Crystal record: Al5NPAs3 (Cm)

This crystal was derived from Ga5NPAs3 (Cm; itself made from GaAs by substitution) by replacing Ga by Al.

Our DFT code relaxed the cell in r2SCAN, with our DFT code's soft PAW datasets, plane waves to 500 eV, Gaussian smearing of 0.02 eV. That geometry also served for G0W0@HSE06 (VASP). A copy was also relaxed with PBEsol (our DFT code) and the hybrid r2SCAN0+SOC (our DFT code).

Computing times, on virtual CPUs of a shared AMD EPYC server
Method | k-points | One run
r2SCAN (our DFT code) | 7×7×7 | 2.8 min on 1 CPU
PBEsol (our DFT code) | 7×7×7 | 2.1 min on 1 CPU
r2SCAN+D3(BJ)-ATM (our DFT code) | 7×7×7 | 91 s on 1 CPU
mBEEF (VASP) | 7×7×7 | not given
r2SCAN0+SOC (our DFT code) | 4×4×4 | 3.5 min on 12 CPUs
HSE06 (our DFT code) | 4×4×4 | 82 s on 2 CPUs
G0W0@HSE06 (VASP) | 3×3×3 | not given
evGW0@r2SCAN (VASP) | 3×3×3 | not given
One run is the wall time to compute the 10-atom cell from scratch, at fixed geometry with those k-points, plus any analysis of its bands, orbitals and charges, which differs between methods. Semilocal runs correct the energies, forces and stresses of r2SCAN0+SOC (our DFT code) and HSE06 (our DFT code) for a coarse k-mesh, and a single run's time leaves them out.

The G0W0@HSE06 k-mesh misses a band edge, which was reached by a step of 0.23 eV along the r2SCAN bands. The formation energy's elemental references include orthorhombic P. r2SCAN0 is a global hybrid on r2SCAN. r2SCAN0 typically makes a semiconductor's gap 0.7 eV too wide.

The crystal is monoclinic (Cm). Its primitive cell in extended XYZ format, in Å:
10
Lattice="0 -3.8091 0 -6.3031 1.9046 0.0589 -1.6433 1.9046 -8.0052" pbc="T T T"
N -1.7 -1.905 -3.545
P -2.282 0 -0.594
Al -1.667 -1.905 -7.952
Al -6.105 0 -3.228
Al -4.955 1.905 -6.469
Al -2.715 -1.905 -1.923
Al -2.108 0 -4.386
As -7.374 1.905 -6.539
As -5.205 1.905 -2.034
As -4.455 0 -5.079

Property | r2SCAN | G0W0@HSE06 | PBEsol | r2SCAN0+SOC
Band gap (eV) | 0.98 | 1.68 | 0.53 | 2.16
Formation energy (eV/atom) | −0.687 | n/a | −0.528 | n/a
Volume per atom (Å³) | 19.26 | n/a | 19.17 | 19.01
Harmonic-mean electron mass (m_e) | 0.452 | n/a | n/a | n/a
Harmonic-mean hole mass (m_e) | 0.43 | n/a | 0.42 | n/a

In r2SCAN the gap is indirect; the valence edge is mainly As p. The self-consistent evGW0@r2SCAN in the program VASP gives a band gap of 1.50 eV.

At 0 K, r2SCAN finds no imaginary vibration at the zone centre.